Relaxed structures: Rb2Pt3S4

In Rb2Pt3S4, one Rb atom in 8 was replaced by Cs or Ba. All runs used one cell of 36 atoms, in which the atoms and the lattice relaxed.

Cs substituting for Rb in Rb2Pt3S4 (Fmmm), 1 in 8, relaxed in PBEsol (VASP):
{"group": "Imm2", "cell": {"a": 10.852, "b": 12.776, "c": 12.941}, "sites": [["Cs", "2a", 0, 0, 0.8439], ["Pt", "2a", 0, 0, 0.4994], ["Pt", "2b", 0, 0.5, 0.5016], ["Pt", "4d", 0, 0.2504, 0.0004], ["Pt", "8e", 0.2494, 0.3748, 0.5013], ["Pt", "8e", 0.2498, 0.3751, 0.999], ["Rb", "2a", 0, 0, 0.1504], ["Rb", "2b", 0, 0.5, 0.151], ["Rb", "2b", 0, 0.5, 0.8491], ["Rb", "4d", 0, 0.2501, 0.349], ["Rb", "4d", 0, 0.2507, 0.6507], ["S", "4c", 0.1675, 0.5, 0.388], ["S", "4c", 0.1678, 0, 0.3854], ["S", "4c", 0.1681, 0.5, 0.6152], ["S", "4c", 0.169, 0, 0.6121], ["S", "8e", 0.168, 0.249, 0.8867], ["S", "8e", 0.1681, 0.251, 0.1138]]}

Ba substituting for Rb in Rb2Pt3S4 (Fmmm), 1 in 8, relaxed in PBEsol (VASP):
{"group": "Imm2", "cell": {"a": 10.769, "b": 12.752, "c": 12.763}, "sites": [["Ba", "2a", 0, 0, 0.8576], ["Pt", "2a", 0, 0, 0.5032], ["Pt", "2b", 0, 0.5, 0.495], ["Pt", "4d", 0, 0.2467, 0.9992], ["Pt", "8e", 0.247, 0.1234, 0.9966], ["Pt", "8e", 0.2498, 0.3741, 0.0029], ["Rb", "2a", 0, 0, 0.1639], ["Rb", "2b", 0, 0.5, 0.1508], ["Rb", "2b", 0, 0.5, 0.849], ["Rb", "4d", 0, 0.2489, 0.3479], ["Rb", "4d", 0, 0.2553, 0.6478], ["S", "4c", 0.1672, 0, 0.6206], ["S", "4c", 0.1672, 0.5, 0.612], ["S", "4c", 0.1689, 0, 0.3878], ["S", "4c", 0.17, 0.5, 0.3786], ["S", "8e", 0.1678, 0.2465, 0.1162], ["S", "8e", 0.1679, 0.2514, 0.8825]]}
